Relaxed structures: KMnO4

Films of KMnO4 with (001) faces were cut to different thicknesses. Each has the bulk's composition, and bare surfaces. The in-plane lattice was held at the bulk's, and all atoms relaxed.

KMnO4 (Pnma), relaxed in HSE06:
{"group": "Pnma", "cell": {"a": 9.115, "b": 5.895, "c": 7.501}, "sites": [["K", "4c", 0.1803, 0.25, 0.1559], ["Mn", "4c", 0.0608, 0.25, 0.6874], ["O", "4c", 0.096, 0.75, 0.4002], ["O", "4c", 0.1824, 0.25, 0.5379], ["O", "8d", 0.0788, 0.0305, 0.8077]]}

KMnO4 (Pnma), relaxed in PBEsol:
{"group": "Pnma", "cell": {"a": 9.04, "b": 5.698, "c": 7.378}, "sites": [["K", "4c", 0.1813, 0.25, 0.1556], ["Mn", "4c", 0.0606, 0.25, 0.6912], ["O", "4c", 0.1009, 0.75, 0.3958], ["O", "4c", 0.1831, 0.25, 0.5353], ["O", "8d", 0.0805, 0.0203, 0.8148]]}

KMnO4 (Pnma), relaxed in r2SCAN:
{"group": "Pnma", "cell": {"a": 9.055, "b": 5.638, "c": 7.362}, "sites": [["K", "4c", 0.182, 0.25, 0.1565], ["Mn", "4c", 0.0617, 0.25, 0.6931], ["O", "4c", 0.0988, 0.75, 0.3949], ["O", "4c", 0.1848, 0.25, 0.5386], ["O", "8d", 0.081, 0.0189, 0.8167]]}

The (001) surface of KMnO4 (Pnma), 3.7 Å film, relaxed in HSE06:
12
Lattice="9.0824 0 0 0 5.9147 0 0 0 16.1572" pbc="T T F"
O 6.381 1.479 6.543
O 3.805 1.479 6.583
Mn 5.108 1.479 7.461
O 0.58 0.164 7.795
O 0.58 2.794 7.795
K 2.849 4.436 8.057
K 7.39 4.436 8.1
O 5.121 0.164 8.362
O 5.121 2.794 8.362
Mn 0.566 1.479 8.696
O 1.84 1.479 9.614
O 8.346 1.479 9.574

The (001) surface of KMnO4 (Pnma), 3.7 Å film, relaxed in PBEsol:
12
Lattice="9.0462 0 0 0 5.6969 0 0 0 16.1572" pbc="T T F"
O 3.778 1.424 6.703
O 6.396 1.424 6.7
O 0.566 0.097 7.635
Mn 5.088 1.424 7.611
O 0.566 2.752 7.635
K 2.83 4.273 8.069
K 7.353 4.273 8.088
O 5.089 0.097 8.522
Mn 0.565 1.424 8.546
O 5.089 2.752 8.522
O 1.873 1.424 9.457
O 8.301 1.424 9.454

The (001) surface of KMnO4 (Pnma), 3.7 Å film, relaxed in r2SCAN:
12
Lattice="9.0425 0 0 0 5.6448 0 0 0 16.1572" pbc="T T F"
O 3.779 1.411 6.813
O 6.391 1.411 6.808
O 0.567 0.09 7.532
O 0.567 2.732 7.532
Mn 5.087 1.411 7.718
K 2.826 4.234 8.086
K 7.347 4.234 8.072
Mn 0.565 1.411 8.439
O 5.088 0.09 8.625
O 5.088 2.732 8.625
O 1.869 1.411 9.349
O 8.301 1.411 9.344

The (001) surface of KMnO4 (Pnma), 7.4 Å film, relaxed in HSE06:
24
Lattice="9.0824 0 0 0 5.9147 0 0 0 19.844" pbc="T T F"
O 6.465 1.479 6.509
O 3.898 1.479 6.594
Mn 5.204 1.479 7.448
O 0.665 0.18 7.542
O 0.665 2.778 7.542
K 7.463 4.436 7.687
O 5.239 0.175 8.372
Mn 0.621 1.479 8.438
O 5.239 2.782 8.372
K 2.957 4.436 8.877
O 8.37 1.479 9.286
O 1.873 1.479 9.412
O 7.209 4.436 10.432
O 0.713 4.436 10.558
K 6.125 1.479 10.967
Mn 8.461 4.436 11.406
O 3.843 3.133 11.472
O 3.843 5.739 11.472
K 1.619 1.479 12.157
O 8.418 3.137 12.302
O 8.418 5.735 12.302
Mn 3.879 4.436 12.396
O 5.184 4.436 13.25
O 2.617 4.436 13.335

The (001) surface of KMnO4 (Pnma), 7.4 Å film, relaxed in PBEsol:
24
Lattice="9.0462 0 0 0 5.6969 0 0 0 19.844" pbc="T T F"
O 6.471 1.424 6.589
O 3.864 1.424 6.687
O 0.684 0.11 7.526
Mn 5.193 1.424 7.544
O 0.684 2.739 7.526
K 7.434 4.273 7.713
Mn 0.627 1.424 8.434
O 5.234 0.109 8.478
O 5.234 2.74 8.478
K 2.912 4.273 8.856
O 8.308 1.424 9.274
O 1.885 1.424 9.431
O 7.161 4.273 10.413
O 0.738 4.273 10.57
K 6.134 1.424 10.988
O 3.812 2.957 11.365
Mn 8.419 4.273 11.41
O 3.812 5.588 11.365
K 1.612 1.424 12.131
O 8.362 2.958 12.318
Mn 3.853 4.273 12.3
O 8.362 5.587 12.318
O 5.183 4.273 13.157
O 2.575 4.273 13.255

The (001) surface of KMnO4 (Pnma), 7.4 Å film, relaxed in r2SCAN:
24
Lattice="9.0425 0 0 0 5.6448 0 0 0 19.844" pbc="T T F"
O 6.421 1.411 6.621
O 3.819 1.411 6.801
O 0.693 0.102 7.519
O 0.693 2.72 7.519
Mn 5.175 1.411 7.611
K 7.429 4.234 7.706
Mn 0.633 1.411 8.424
O 5.245 0.102 8.54
O 5.245 2.72 8.54
K 2.89 4.234 8.801
O 8.313 1.411 9.259
O 1.886 1.411 9.418
O 7.156 4.234 10.426
O 0.729 4.234 10.585
K 6.153 1.411 11.042
O 3.797 2.925 11.304
O 3.797 5.543 11.304
Mn 8.409 4.234 11.42
K 1.614 1.411 12.138
Mn 3.868 4.234 12.233
O 8.349 2.924 12.325
O 8.349 5.543 12.325
O 5.224 4.234 13.043
O 2.622 4.234 13.223

The (001) surface of KMnO4 (Pnma), 11.1 Å film, relaxed in HSE06:
36
Lattice="9.0824 0 0 0 5.9147 0 0 0 23.5308" pbc="T T F"
O 6.417 1.479 6.425
O 3.849 1.479 6.541
Mn 5.166 1.479 7.38
O 0.681 0.177 7.599
O 0.681 2.78 7.599
K 7.436 4.436 7.575
O 5.209 0.174 8.298
O 5.209 2.784 8.298
Mn 0.557 1.479 8.491
K 2.892 4.436 8.707
O 8.233 1.479 9.21
O 1.709 1.479 9.571
O 7.264 4.436 10.316
O 0.751 4.436 10.56
K 6.145 1.479 11.026
O 3.836 3.145 11.279
Mn 8.469 4.436 11.339
O 3.836 5.727 11.279
Mn 3.927 4.436 12.192
O 8.377 3.145 12.252
O 8.377 5.727 12.252
K 1.604 1.479 12.505
O 5.293 4.436 12.97
O 2.723 4.436 13.215
O 6.25 1.479 13.959
O 3.691 1.479 14.321
K 7.433 4.436 14.824
Mn 5.098 1.479 15.039
O 0.667 0.174 15.233
O 0.667 2.784 15.233
O 5.222 0.177 15.931
O 5.222 2.78 15.931
K 2.894 4.436 15.955
Mn 0.625 1.479 16.151
O 8.39 1.479 16.989
O 1.876 1.479 17.106

The (001) surface of KMnO4 (Pnma), 11.1 Å film, relaxed in PBEsol:
36
Lattice="9.0462 0 0 0 5.6969 0 0 0 23.5308" pbc="T T F"
O 6.41 1.424 6.536
O 3.804 1.424 6.692
Mn 5.154 1.424 7.52
O 0.694 0.108 7.61
O 0.694 2.74 7.61
K 7.41 4.273 7.636
O 5.21 0.107 8.449
O 5.21 2.742 8.449
Mn 0.557 1.424 8.514
K 2.863 4.273 8.759
O 8.169 1.424 9.223
O 1.716 1.424 9.617
O 7.206 4.273 10.327
O 0.768 4.273 10.588
K 6.136 1.424 11.051
O 3.801 2.967 11.24
O 3.801 5.579 11.24
Mn 8.424 4.273 11.367
Mn 3.901 4.273 12.164
O 8.324 2.967 12.291
O 8.324 5.579 12.291
K 1.613 1.424 12.479
O 5.292 4.273 12.943
O 2.683 4.273 13.203
O 6.239 1.424 13.914
O 3.646 1.424 14.307
K 7.386 4.273 14.772
Mn 5.08 1.424 15.017
O 0.687 0.107 15.081
O 0.687 2.742 15.081
O 5.217 0.108 15.92
O 5.217 2.74 15.92
K 2.887 4.273 15.895
Mn 0.631 1.424 16.01
O 8.327 1.424 16.839
O 1.887 1.424 16.995

The (001) surface of KMnO4 (Pnma), 11.1 Å film, relaxed in r2SCAN:
36
Lattice="9.0425 0 0 0 5.6448 0 0 0 23.5308" pbc="T T F"
O 6.333 1.411 6.577
O 3.739 1.411 6.866
O 0.692 0.101 7.583
Mn 5.129 1.411 7.619
O 0.692 2.721 7.583
K 7.405 4.234 7.631
O 5.234 0.101 8.54
Mn 0.577 1.411 8.486
O 5.234 2.722 8.54
K 2.859 4.234 8.746
O 8.203 1.411 9.224
O 1.757 1.411 9.56
O 7.199 4.234 10.342
O 0.761 4.234 10.584
K 6.157 1.411 11.092
O 3.801 2.933 11.241
O 3.801 5.534 11.241
Mn 8.42 4.234 11.368
Mn 3.899 4.234 12.163
O 8.322 2.933 12.29
O 8.322 5.534 12.29
K 1.636 1.411 12.439
O 5.283 4.234 12.947
O 2.677 4.234 13.189
O 6.278 1.411 13.971
O 3.682 1.411 14.307
K 7.38 4.234 14.785
O 0.713 0.101 14.991
Mn 5.098 1.411 15.044
O 0.713 2.722 14.991
O 5.214 0.101 15.948
Mn 0.608 1.411 15.912
O 5.214 2.721 15.948
K 2.883 4.234 15.9
O 8.26 1.411 16.665
O 1.812 1.411 16.954
